Relaxed structures: In2Ga2NAs3

In In2Ga2NAs3, every In atom was replaced by B or Al. Each began in the structure of In2Ga2NAs3, and the atoms and the lattice relaxed within its symmetry.

In2Ga2NAs3 (Cm), relaxed in PBE0:
{"group": "Cm", "cell": {"a": 12.91, "b": 3.971, "c": 6.924, "beta": 99.69}, "sites": [["As", "2a", 0.1967, 0.5, 0.5817], ["As", "2a", 0.4382, 0, 0.8444], ["As", "2a", 0.4385, 0.5, 0.2809], ["Ga", "2a", 0.0272, 0, 0.9971], ["Ga", "2a", 0.242, 0, 0.7958], ["In", "2a", 0.2342, 0.5, 0.2009], ["In", "2a", 0.4921, 0, 0.5073], ["N", "2a", 0.181, 0, 0.0418]]}

Ga2B2NAs3 (Cm), unstable to distortion according to a learned potential, relaxed in PBEsol:
{"group": "Cm", "cell": {"a": 11.644, "b": 3.42, "c": 6.138, "beta": 99.97}, "sites": [["As", "2a", 0.1673, 0.5, 0.5215], ["As", "2a", 0.4222, 0.5, 0.3148], ["As", "2a", 0.4481, 0, 0.7892], ["B", "2a", 0.2421, 0.5, 0.2273], ["B", "2a", 0.4866, 0, 0.4821], ["Ga", "2a", 0.0353, 0, 0.0239], ["Ga", "2a", 0.2434, 0, 0.7934], ["N", "2a", 0.205, 0, 0.098]]}

Ga2B2NAs3 (Cm), unstable to distortion according to a learned potential, relaxed in HSE06:
{"group": "Cm", "cell": {"a": 11.654, "b": 3.465, "c": 6.12, "beta": 100.03}, "sites": [["As", "2a", 0.1672, 0.5, 0.5238], ["As", "2a", 0.423, 0.5, 0.3159], ["As", "2a", 0.4488, 0, 0.7912], ["B", "2a", 0.243, 0.5, 0.2315], ["B", "2a", 0.4864, 0, 0.4825], ["Ga", "2a", 0.0345, 0, 0.0211], ["Ga", "2a", 0.2431, 0, 0.7897], ["N", "2a", 0.204, 0, 0.0943]]}

Al2Ga2NAs3 (Cm), relaxed in r2SCAN:
{"group": "Cm", "cell": {"a": 12.581, "b": 3.767, "c": 6.602, "beta": 100.63}, "sites": [["Al", "2a", 0.2341, 0.5, 0.1984], ["Al", "2a", 0.4918, 0, 0.4982], ["As", "2a", 0.1876, 0.5, 0.5623], ["As", "2a", 0.4301, 0.5, 0.2911], ["As", "2a", 0.4425, 0, 0.8277], ["Ga", "2a", 0.0295, 0, 0.0099], ["Ga", "2a", 0.2438, 0, 0.794], ["N", "2a", 0.1907, 0, 0.0683]]}

Al2Ga2NAs3 (Cm), relaxed in PBEsol:
{"group": "Cm", "cell": {"a": 12.566, "b": 3.762, "c": 6.596, "beta": 100.73}, "sites": [["Al", "2a", 0.2333, 0.5, 0.1964], ["Al", "2a", 0.4917, 0, 0.4985], ["As", "2a", 0.1883, 0.5, 0.5623], ["As", "2a", 0.4298, 0.5, 0.2894], ["As", "2a", 0.4421, 0, 0.8284], ["Ga", "2a", 0.0302, 0, 0.0103], ["Ga", "2a", 0.2436, 0, 0.7955], ["N", "2a", 0.191, 0, 0.0692]]}

Al2Ga2NAs3 (Cm), relaxed in HSE06:
{"group": "Cm", "cell": {"a": 12.599, "b": 3.769, "c": 6.601, "beta": 100.69}, "sites": [["Al", "2a", 0.2341, 0.5, 0.1984], ["Al", "2a", 0.4916, 0, 0.4983], ["As", "2a", 0.1873, 0.5, 0.5619], ["As", "2a", 0.43, 0.5, 0.2906], ["As", "2a", 0.4424, 0, 0.8279], ["Ga", "2a", 0.0302, 0, 0.01], ["Ga", "2a", 0.2436, 0, 0.7947], ["N", "2a", 0.1908, 0, 0.0681]]}

Al2Ga2NAs3 (Cm), relaxed in PBE0:
{"group": "Cm", "cell": {"a": 12.588, "b": 3.77, "c": 6.594, "beta": 100.7}, "sites": [["Al", "2a", 0.2343, 0.5, 0.1988], ["Al", "2a", 0.4915, 0, 0.4981], ["As", "2a", 0.1873, 0.5, 0.5622], ["As", "2a", 0.4301, 0.5, 0.2907], ["As", "2a", 0.4424, 0, 0.828], ["Ga", "2a", 0.03, 0, 0.0096], ["Ga", "2a", 0.2437, 0, 0.7945], ["N", "2a", 0.1907, 0, 0.068]]}
